Hexagonal YRu3AlSi from first principles

The starting structure is that of YRu3Si2 (P6/mmm), with 1/2 of the Si replaced by Al in one ordered arrangement.

PBE: plane-wave DFT (VASP), gave the structure
MACE-MPA-0: machine-learned potential, relaxed for itself
r2SCAN: meta-GGA DFT (Quantum ESPRESSO), at the PBE geometry

Computing times, on virtual CPUs of a shared server
Method | k-points | One run
PBE (VASP) | 7×7×5 | not given
r2SCAN (Quantum ESPRESSO) | 7×7×5 | 5.5 min on 8 CPUs
MACE-MPA-0 | n/a | under 1 s on 1 CPU
One run is the wall time to compute the 12-atom cell from scratch, at fixed geometry with those k-points, plus any analysis of its bands, orbitals and charges, which differs between methods.

The density of states is a broadened average over interpolated bands, and can be 20% or more from the value at the Fermi level itself.

The crystal is hexagonal (P63/mmc). Its primitive cell in extended XYZ format, in Å:
12
Lattice="5.5288 0 0 -2.7644 4.7881 0 0 0 7.5285" pbc="T T T"
Al 2.764 1.596 5.646
Al 0 3.192 1.882
Si 0 3.192 5.646
Si 2.764 1.596 1.882
Y 0 0 5.646
Y 0 0 1.882
Ru 1.382 2.394 0
Ru 2.764 0 0
Ru -1.382 2.394 0
Ru 1.382 2.394 3.764
Ru 2.764 0 3.764
Ru -1.382 2.394 3.764

At 0 K, MACE-MPA-0 finds it unstable, with imaginary vibration at the zone centre (down to 60i cm⁻¹).

Method | Formation energy (eV/atom) | Volume per atom (Å³) | Bulk modulus (GPa) | Density of states within 0.4 eV of E_F (states/eV per atom)
PBE | −0.506 | 16.61 | n/a | 0.98
MACE-MPA-0 | −0.525 | 16.53 | 159 | n/a
r2SCAN | n/a | n/a | n/a | 0.90

It has no band gap in PBE, and the states at the Fermi level are mainly Ru d.